Relaxed structures: InSbTe2

Films of InSbTe2 with (11-20) faces were cut to different thicknesses. Each has the bulk's composition, and bare surfaces. Indices refer to the conventional cell of the ordered crystal (R3m). The in-plane lattice was held at the bulk's, and all atoms relaxed.

InSbTe2 (R3m), relaxed in PBEsol (GPAW):
{"group": "R3m", "cell": {"a": 4.275, "c": 23.651}, "sites": [["In", "3a", 0, 0, 0.9972], ["Sb", "3a", 0, 0, 0.8275], ["Te", "3a", 0, 0, 0.2373], ["Te", "3a", 0, 0, 0.4163]]}

InSbTe2 (R3m), relaxed in r2SCAN (VASP):
{"group": "R3m", "cell": {"a": 4.374, "c": 24.613}, "sites": [["In", "3a", 0, 0, 0.9954], ["Sb", "3a", 0, 0, 0.1724], ["Te", "3a", 0, 0, 0.5836], ["Te", "3a", 0, 0, 0.7703]]}

The (11-20) surface of InSbTe2 (R3m), 4.3 Å film, relaxed in PBEsol (GPAW):
8
Lattice="8.2609 0.0025 0 -2.2137 7.0645 0 0 0 15.1457" pbc="T T F"
In 7.044 3.525 6.362
Sb 3.321 2.358 6.649
Te 4.219 5.208 6.661
Te 0.045 6.423 6.834
Te 1.151 2.891 8.312
Te 5.326 1.675 8.485
Sb 2.214 5.891 8.497
In 5.937 7.057 8.784

The (11-20) surface of InSbTe2 (R3m), 4.3 Å film, relaxed in r2SCAN (VASP):
8
Lattice="8.583 0.0431 0 -2.2653 7.2293 0 0 0 15.1457" pbc="T T F"
In -1.059 3.598 6.33
Sb 3.395 2.529 6.667
Te 4.274 5.325 6.691
Te 0.091 6.526 6.753
Te 1.224 2.911 8.392
Te 5.407 1.711 8.455
Sb 2.262 6.144 8.479
In -2.191 7.213 8.816

The (11-20) surface of InSbTe2 (R3m), 6.4 Å film, relaxed in PBEsol (GPAW):
12
Lattice="8.2609 0.0025 0 -2.2137 7.0645 0 0 0 17.2914" pbc="T T F"
Te 4.302 5.142 6.534
Sb 3.335 2.53 6.623
In 6.995 3.652 6.582
Te 0.033 6.31 6.567
Te 5.271 1.679 8.646
Te 1.246 2.86 8.646
Sb 1.968 5.797 8.646
In 6.069 6.936 8.646
Sb 3.335 2.53 10.668
In 6.995 3.652 10.71
Te 0.033 6.31 10.724
Te 4.302 5.142 10.757

The (11-20) surface of InSbTe2 (R3m), 6.4 Å film, relaxed in r2SCAN (VASP):
12
Lattice="8.583 0.0431 0 -2.2653 7.2293 0 0 0 17.2914" pbc="T T F"
In 7.306 3.738 6.444
Te 4.539 5.258 6.464
Te 0.042 6.386 6.542
Sb 3.519 2.718 6.613
Te 5.364 1.75 8.646
Te 1.409 2.971 8.646
Sb 1.912 5.971 8.646
In -2.225 7.13 8.646
Sb 3.519 2.718 10.678
Te 0.042 6.386 10.75
In 7.306 3.738 10.847
Te 4.539 5.258 10.828

The (11-20) surface of InSbTe2 (R3m), 8.6 Å film, relaxed in PBEsol (GPAW):
16
Lattice="8.2609 0.0025 0 -2.2137 7.0645 0 0 0 19.4371" pbc="T T F"
In 6.991 3.607 6.422
Te 0.071 6.436 6.538
Te 4.285 5.2 6.651
Sb 3.291 2.398 6.754
Sb 2.102 5.852 8.483
In -2.144 6.953 8.543
Te 5.298 1.668 8.582
Te 1.103 2.911 8.559
In -1.037 3.421 10.895
Te 4.191 5.2 10.855
Te -0.004 6.443 10.878
Sb 3.208 2.319 10.954
Sb 2.184 5.931 12.684
Te 5.392 1.668 12.786
Te 1.178 2.904 12.899
In 8.098 0.075 13.015

The (11-20) surface of InSbTe2 (R3m), 8.6 Å film, relaxed in r2SCAN (VASP):
16
Lattice="8.583 0.0431 0 -2.2653 7.2293 0 0 0 19.4371" pbc="T T F"
In 7.389 3.766 6.307
Te 0.072 6.539 6.512
Te 4.396 5.294 6.648
Sb 3.435 2.573 6.66
Te 1.2 2.959 8.436
Sb 2.176 6.058 8.409
Te 5.375 1.668 8.474
In -2.057 7.143 8.599
In -0.924 3.528 10.838
Sb 3.309 2.444 11.028
Te 4.242 5.283 10.963
Te 0.068 6.573 11.001
Te 5.528 1.679 12.789
Sb 2.303 6.188 12.778
Te 1.205 2.924 12.925
In 8.521 0.152 13.13

The (11-20) surface of InSbTe2 (R3m), 10.7 Å film, relaxed in PBEsol (GPAW):
20
Lattice="8.2609 0.0025 0 -2.2137 7.0645 0 0 0 21.5828" pbc="T T F"
In 7.011 3.676 6.44
Te 4.255 5.189 6.58
Te 0.027 6.42 6.597
Sb 3.341 2.476 6.747
Te 5.351 1.669 8.649
Te 1.171 2.916 8.609
Sb 2.069 5.814 8.568
In 6.048 6.952 8.61
Sb 3.286 2.37 10.791
In 7.082 3.518 10.791
Te 4.245 5.117 10.791
Te -0.018 6.342 10.791
Te 5.351 1.669 12.934
Te 1.171 2.916 12.974
Sb 2.069 5.814 13.015
In 6.048 6.952 12.973
Sb 3.341 2.476 14.836
Te 4.255 5.189 15.003
Te 0.027 6.42 14.985
In 7.011 3.676 15.143

The (11-20) surface of InSbTe2 (R3m), 10.7 Å film, relaxed in r2SCAN (VASP):
20
Lattice="8.583 0.0431 0 -2.2653 7.2293 0 0 0 21.5828" pbc="T T F"
In 7.344 3.828 6.279
Te 4.395 5.309 6.525
Te 0.04 6.512 6.553
Sb 3.509 2.642 6.683
Te 1.306 3.011 8.532
Sb 2.124 5.972 8.504
Te 5.439 1.708 8.592
In -2.18 7.146 8.606
Sb 3.456 2.51 10.791
In 7.401 3.641 10.791
Te 4.394 5.193 10.791
Te 0.05 6.422 10.791
Te 5.439 1.708 12.991
In -2.18 7.146 12.977
Te 1.306 3.011 13.051
Sb 2.124 5.972 13.079
Sb 3.509 2.642 14.9
Te 0.04 6.512 15.03
Te 4.395 5.309 15.058
In 7.344 3.828 15.304
